Relaxed structures: HfSSe

Biaxial strain was applied to HfSSe in the (0001) plane. Positive strain is tensile. The atoms and the rest of the lattice relaxed, so that the only stress is the imposed one.

HfSSe (P3m1), relaxed in r2SCAN+D3(BJ):
{"group": "P3m1", "cell": {"a": 3.69, "c": 24.183}, "sites": [["Hf", "1c", "2/3", "1/3", 0.2478], ["Hf", "1c", "2/3", "1/3", 0.5076], ["Hf", "1c", "2/3", "1/3", 0.7467], ["Hf", "1c", "2/3", "1/3", 0.9979], ["S", "1a", 0, 0, 0.0561], ["S", "1a", 0, 0, 0.5649], ["S", "1b", "1/3", "2/3", 0.6894], ["S", "1b", "1/3", "2/3", 0.9396], ["Se", "1a", 0, 0, 0.3133], ["Se", "1a", 0, 0, 0.813], ["Se", "1b", "1/3", "2/3", 0.1824], ["Se", "1b", "1/3", "2/3", 0.4413]]}

HfSSe (P3m1), relaxed in rVV10:
{"group": "P3m1", "cell": {"a": 3.731, "c": 24.112}, "sites": [["Hf", "1c", "2/3", "1/3", 0.2477], ["Hf", "1c", "2/3", "1/3", 0.5083], ["Hf", "1c", "2/3", "1/3", 0.7464], ["Hf", "1c", "2/3", "1/3", 0.9977], ["S", "1a", 0, 0, 0.0568], ["S", "1a", 0, 0, 0.5662], ["S", "1b", "1/3", "2/3", 0.6885], ["S", "1b", "1/3", "2/3", 0.9385], ["Se", "1a", 0, 0, 0.3146], ["Se", "1a", 0, 0, 0.8144], ["Se", "1b", "1/3", "2/3", 0.1807], ["Se", "1b", "1/3", "2/3", 0.4402]]}

HfSSe (P3m1), relaxed in HSE06+D3(BJ):
{"group": "P3m1", "cell": {"a": 3.651, "c": 23.326}, "sites": [["Hf", "1c", "2/3", "1/3", 0.248], ["Hf", "1c", "2/3", "1/3", 0.5073], ["Hf", "1c", "2/3", "1/3", 0.7466], ["Hf", "1c", "2/3", "1/3", 0.9981], ["S", "1a", 0, 0, 0.0589], ["S", "1a", 0, 0, 0.5671], ["S", "1b", "1/3", "2/3", 0.6868], ["S", "1b", "1/3", "2/3", 0.9373], ["Se", "1a", 0, 0, 0.3162], ["Se", "1a", 0, 0, 0.8157], ["Se", "1b", "1/3", "2/3", 0.1797], ["Se", "1b", "1/3", "2/3", 0.4382]]}

HfSSe (P3m1), -2% biaxial strain in the (0001) plane, relaxed in r2SCAN+D3(BJ):
{"group": "P3m1", "cell": {"a": 3.617, "c": 24.383}, "sites": [["Hf", "1c", "2/3", "1/3", 0.2479], ["Hf", "1c", "2/3", "1/3", 0.5076], ["Hf", "1c", "2/3", "1/3", 0.7467], ["Hf", "1c", "2/3", "1/3", 0.9979], ["S", "1a", 0, 0, 0.057], ["S", "1a", 0, 0, 0.5657], ["S", "1b", "1/3", "2/3", 0.6885], ["S", "1b", "1/3", "2/3", 0.9388], ["Se", "1a", 0, 0, 0.314], ["Se", "1a", 0, 0, 0.8136], ["Se", "1b", "1/3", "2/3", 0.1818], ["Se", "1b", "1/3", "2/3", 0.4406]]}

HfSSe (P3m1), -2% biaxial strain in the (0001) plane, relaxed in rVV10:
{"group": "P3m1", "cell": {"a": 3.657, "c": 24.358}, "sites": [["Hf", "1c", "2/3", "1/3", 0.2477], ["Hf", "1c", "2/3", "1/3", 0.5082], ["Hf", "1c", "2/3", "1/3", 0.7464], ["Hf", "1c", "2/3", "1/3", 0.9977], ["S", "1a", 0, 0, 0.0577], ["S", "1a", 0, 0, 0.567], ["S", "1b", "1/3", "2/3", 0.6876], ["S", "1b", "1/3", "2/3", 0.9377], ["Se", "1a", 0, 0, 0.3152], ["Se", "1a", 0, 0, 0.8149], ["Se", "1b", "1/3", "2/3", 0.1802], ["Se", "1b", "1/3", "2/3", 0.4397]]}

HfSSe (P3m1), -2% biaxial strain in the (0001) plane, relaxed in HSE06+D3(BJ):
{"group": "P3m1", "cell": {"a": 3.578, "c": 23.516}, "sites": [["Hf", "1c", "2/3", "1/3", 0.2481], ["Hf", "1c", "2/3", "1/3", 0.5071], ["Hf", "1c", "2/3", "1/3", 0.7468], ["Hf", "1c", "2/3", "1/3", 0.9981], ["S", "1a", 0, 0, 0.0598], ["S", "1a", 0, 0, 0.5679], ["S", "1b", "1/3", "2/3", 0.6859], ["S", "1b", "1/3", "2/3", 0.9363], ["Se", "1a", 0, 0, 0.3171], ["Se", "1a", 0, 0, 0.8165], ["Se", "1b", "1/3", "2/3", 0.1792], ["Se", "1b", "1/3", "2/3", 0.4373]]}

HfSSe (P3m1), -1% biaxial strain in the (0001) plane, relaxed in r2SCAN+D3(BJ):
{"group": "P3m1", "cell": {"a": 3.654, "c": 24.286}, "sites": [["Hf", "1c", "2/3", "1/3", 0.2479], ["Hf", "1c", "2/3", "1/3", 0.5076], ["Hf", "1c", "2/3", "1/3", 0.7467], ["Hf", "1c", "2/3", "1/3", 0.9979], ["S", "1a", 0, 0, 0.0566], ["S", "1a", 0, 0, 0.5653], ["S", "1b", "1/3", "2/3", 0.6889], ["S", "1b", "1/3", "2/3", 0.9392], ["Se", "1a", 0, 0, 0.3136], ["Se", "1a", 0, 0, 0.8133], ["Se", "1b", "1/3", "2/3", 0.1821], ["Se", "1b", "1/3", "2/3", 0.4409]]}

HfSSe (P3m1), -1% biaxial strain in the (0001) plane, relaxed in rVV10:
{"group": "P3m1", "cell": {"a": 3.694, "c": 24.236}, "sites": [["Hf", "1c", "2/3", "1/3", 0.2477], ["Hf", "1c", "2/3", "1/3", 0.5082], ["Hf", "1c", "2/3", "1/3", 0.7464], ["Hf", "1c", "2/3", "1/3", 0.9977], ["S", "1a", 0, 0, 0.0573], ["S", "1a", 0, 0, 0.5666], ["S", "1b", "1/3", "2/3", 0.688], ["S", "1b", "1/3", "2/3", 0.9381], ["Se", "1a", 0, 0, 0.3149], ["Se", "1a", 0, 0, 0.8147], ["Se", "1b", "1/3", "2/3", 0.1805], ["Se", "1b", "1/3", "2/3", 0.4399]]}

HfSSe (P3m1), -1% biaxial strain in the (0001) plane, relaxed in HSE06+D3(BJ):
{"group": "P3m1", "cell": {"a": 3.615, "c": 23.431}, "sites": [["Hf", "1c", "2/3", "1/3", 0.2481], ["Hf", "1c", "2/3", "1/3", 0.5071], ["Hf", "1c", "2/3", "1/3", 0.7467], ["Hf", "1c", "2/3", "1/3", 0.998], ["S", "1a", 0, 0, 0.0593], ["S", "1a", 0, 0, 0.5674], ["S", "1b", "1/3", "2/3", 0.6864], ["S", "1b", "1/3", "2/3", 0.9368], ["Se", "1a", 0, 0, 0.3167], ["Se", "1a", 0, 0, 0.8161], ["Se", "1b", "1/3", "2/3", 0.1795], ["Se", "1b", "1/3", "2/3", 0.4377]]}

HfSSe (P3m1), +1% biaxial strain in the (0001) plane, relaxed in r2SCAN+D3(BJ):
{"group": "P3m1", "cell": {"a": 3.727, "c": 24.074}, "sites": [["Hf", "1c", "2/3", "1/3", 0.2478], ["Hf", "1c", "2/3", "1/3", 0.5077], ["Hf", "1c", "2/3", "1/3", 0.7466], ["Hf", "1c", "2/3", "1/3", 0.9978], ["S", "1a", 0, 0, 0.0556], ["S", "1a", 0, 0, 0.5645], ["S", "1b", "1/3", "2/3", 0.6899], ["S", "1b", "1/3", "2/3", 0.94], ["Se", "1a", 0, 0, 0.3129], ["Se", "1a", 0, 0, 0.8126], ["Se", "1b", "1/3", "2/3", 0.1827], ["Se", "1b", "1/3", "2/3", 0.4417]]}

HfSSe (P3m1), +1% biaxial strain in the (0001) plane, relaxed in rVV10:
{"group": "P3m1", "cell": {"a": 3.769, "c": 23.983}, "sites": [["Hf", "1c", "2/3", "1/3", 0.2476], ["Hf", "1c", "2/3", "1/3", 0.5083], ["Hf", "1c", "2/3", "1/3", 0.7464], ["Hf", "1c", "2/3", "1/3", 0.9976], ["S", "1a", 0, 0, 0.0564], ["S", "1a", 0, 0, 0.5658], ["S", "1b", "1/3", "2/3", 0.6889], ["S", "1b", "1/3", "2/3", 0.9389], ["Se", "1a", 0, 0, 0.3143], ["Se", "1a", 0, 0, 0.8141], ["Se", "1b", "1/3", "2/3", 0.181], ["Se", "1b", "1/3", "2/3", 0.4405]]}

HfSSe (P3m1), +1% biaxial strain in the (0001) plane, relaxed in HSE06+D3(BJ):
{"group": "P3m1", "cell": {"a": 3.688, "c": 23.237}, "sites": [["Hf", "1c", "2/3", "1/3", 0.248], ["Hf", "1c", "2/3", "1/3", 0.5073], ["Hf", "1c", "2/3", "1/3", 0.7467], ["Hf", "1c", "2/3", "1/3", 0.998], ["S", "1a", 0, 0, 0.0583], ["S", "1a", 0, 0, 0.5666], ["S", "1b", "1/3", "2/3", 0.6873], ["S", "1b", "1/3", "2/3", 0.9377], ["Se", "1a", 0, 0, 0.3159], ["Se", "1a", 0, 0, 0.8154], ["Se", "1b", "1/3", "2/3", 0.1802], ["Se", "1b", "1/3", "2/3", 0.4385]]}

HfSSe (P3m1), +2% biaxial strain in the (0001) plane, relaxed in r2SCAN+D3(BJ):
{"group": "P3m1", "cell": {"a": 3.764, "c": 23.961}, "sites": [["Hf", "1c", "2/3", "1/3", 0.2478], ["Hf", "1c", "2/3", "1/3", 0.5078], ["Hf", "1c", "2/3", "1/3", 0.7466], ["Hf", "1c", "2/3", "1/3", 0.9978], ["S", "1a", 0, 0, 0.0551], ["S", "1a", 0, 0, 0.5641], ["S", "1b", "1/3", "2/3", 0.6903], ["S", "1b", "1/3", "2/3", 0.9404], ["Se", "1a", 0, 0, 0.3125], ["Se", "1a", 0, 0, 0.8123], ["Se", "1b", "1/3", "2/3", 0.1831], ["Se", "1b", "1/3", "2/3", 0.4421]]}

HfSSe (P3m1), +2% biaxial strain in the (0001) plane, relaxed in rVV10:
{"group": "P3m1", "cell": {"a": 3.806, "c": 23.851}, "sites": [["Hf", "1c", "2/3", "1/3", 0.2476], ["Hf", "1c", "2/3", "1/3", 0.5084], ["Hf", "1c", "2/3", "1/3", 0.7464], ["Hf", "1c", "2/3", "1/3", 0.9976], ["S", "1a", 0, 0, 0.0559], ["S", "1a", 0, 0, 0.5654], ["S", "1b", "1/3", "2/3", 0.6894], ["S", "1b", "1/3", "2/3", 0.9393], ["Se", "1a", 0, 0, 0.314], ["Se", "1a", 0, 0, 0.8139], ["Se", "1b", "1/3", "2/3", 0.1813], ["Se", "1b", "1/3", "2/3", 0.4409]]}

HfSSe (P3m1), +2% biaxial strain in the (0001) plane, relaxed in HSE06+D3(BJ):
{"group": "P3m1", "cell": {"a": 3.725, "c": 23.133}, "sites": [["Hf", "1c", "2/3", "1/3", 0.248], ["Hf", "1c", "2/3", "1/3", 0.5074], ["Hf", "1c", "2/3", "1/3", 0.7467], ["Hf", "1c", "2/3", "1/3", 0.998], ["S", "1a", 0, 0, 0.0578], ["S", "1a", 0, 0, 0.5662], ["S", "1b", "1/3", "2/3", 0.6878], ["S", "1b", "1/3", "2/3", 0.9381], ["Se", "1a", 0, 0, 0.3155], ["Se", "1a", 0, 0, 0.8151], ["Se", "1b", "1/3", "2/3", 0.1805], ["Se", "1b", "1/3", "2/3", 0.439]]}

HfSSe (P3m1), +2% biaxial strain in the (0001) plane, other dimensions held, relaxed in r2SCAN+D3(BJ):
{"group": "P3m1", "cell": {"a": 3.764, "c": 24.182}, "sites": [["Hf", "1c", "2/3", "1/3", 0.2478], ["Hf", "1c", "2/3", "1/3", 0.5077], ["Hf", "1c", "2/3", "1/3", 0.7466], ["Hf", "1c", "2/3", "1/3", 0.9979], ["S", "1a", 0, 0, 0.0548], ["S", "1a", 0, 0, 0.5635], ["S", "1b", "1/3", "2/3", 0.6908], ["S", "1b", "1/3", "2/3", 0.941], ["Se", "1a", 0, 0, 0.312], ["Se", "1a", 0, 0, 0.8118], ["Se", "1b", "1/3", "2/3", 0.1836], ["Se", "1b", "1/3", "2/3", 0.4425]]}

HfSSe (P3m1), +2% biaxial strain in the (0001) plane, other dimensions held, relaxed in rVV10:
{"group": "P3m1", "cell": {"a": 3.806, "c": 24.112}, "sites": [["Hf", "1c", "2/3", "1/3", 0.2477], ["Hf", "1c", "2/3", "1/3", 0.5082], ["Hf", "1c", "2/3", "1/3", 0.7464], ["Hf", "1c", "2/3", "1/3", 0.9977], ["S", "1a", 0, 0, 0.0555], ["S", "1a", 0, 0, 0.5647], ["S", "1b", "1/3", "2/3", 0.6899], ["S", "1b", "1/3", "2/3", 0.9399], ["Se", "1a", 0, 0, 0.3134], ["Se", "1a", 0, 0, 0.8132], ["Se", "1b", "1/3", "2/3", 0.182], ["Se", "1b", "1/3", "2/3", 0.4414]]}

HfSSe (P3m1), +2% biaxial strain in the (0001) plane, other dimensions held, relaxed in HSE06+D3(BJ):
{"group": "P3m1", "cell": {"a": 3.725, "c": 23.336}, "sites": [["Hf", "1c", "2/3", "1/3", 0.2482], ["Hf", "1c", "2/3", "1/3", 0.5071], ["Hf", "1c", "2/3", "1/3", 0.7468], ["Hf", "1c", "2/3", "1/3", 0.9979], ["S", "1a", 0, 0, 0.0573], ["S", "1a", 0, 0, 0.5655], ["S", "1b", "1/3", "2/3", 0.6884], ["S", "1b", "1/3", "2/3", 0.9385], ["Se", "1a", 0, 0, 0.3152], ["Se", "1a", 0, 0, 0.8147], ["Se", "1b", "1/3", "2/3", 0.1813], ["Se", "1b", "1/3", "2/3", 0.4392]]}
